Crystal record: Mg2ZnSn2 (P2/c)

The starting structure is that of AuSn4 (Ccce), with Au replaced by Zn and half of the Sn replaced by Mg in one ordered arrangement.

PBEsol: plane-wave DFT (our DFT code), gave the structure
PET-OMAD-S: machine-learned potential, relaxed for itself
r2SCAN: meta-GGA DFT (our DFT code), relaxed for itself

Computing times, on virtual CPUs of a shared Intel Xeon (Granite Rapids) server
Method | k-points | One run
PBEsol (our DFT code) | 5×5×5 | 1.7 min on 1 CPU
r2SCAN (our DFT code) | 5×5×5 | 69 s on 1 CPU
PET-OMAD-S | n/a | under 1 s on 1 CPU
One run is the wall time to compute the 10-atom cell from scratch, at fixed geometry with those k-points, plus any analysis of its bands, orbitals and charges, which differs between methods.

A machine-learned potential finds that this structure, once disturbed, distorts and gains at least 73 meV per atom. The density of states is a broadened average over interpolated bands, and can be 20% or more from the value at the Fermi level itself.

The crystal is monoclinic (P2/c). Its primitive cell in fractional coordinates:
a, b, c = 6.772, 6.165, 6.235 Å; α, β, γ = 90°, 116.27°, 90°
Mg 0.2539 0.5744 0.5365
Mg 0.7461 0.5744 0.9635
Mg 0.2539 0.4256 0.0365
Mg 0.7461 0.4256 0.4635
Zn 0 0.749 0.75
Zn 0 0.251 0.25
Sn 0.2657 0.932 0.1976
Sn 0.7343 0.068 0.8024
Sn 0.7343 0.932 0.3024
Sn 0.2657 0.068 0.6976

Property | PBEsol | PET-OMAD-S | r2SCAN
Formation energy (eV/atom) | −0.011 | −0.014 | 0.060
Volume per atom (Å³) | 23.34 | 23.16 | 23.77
Density of states at E_F (states/eV per atom) | 0.37 | n/a | 0.35

It has no band gap in PBEsol. With 7×6×7 k-points in place of 5×5×5, PBEsol gives a density of states at E_F of 0.41 states/eV per atom. Local-orbital PBE in the program CP2K has no result, as its relaxation didn't settle in 14 steps.

At 0 K, PET-OMAD-S finds it unstable against strain.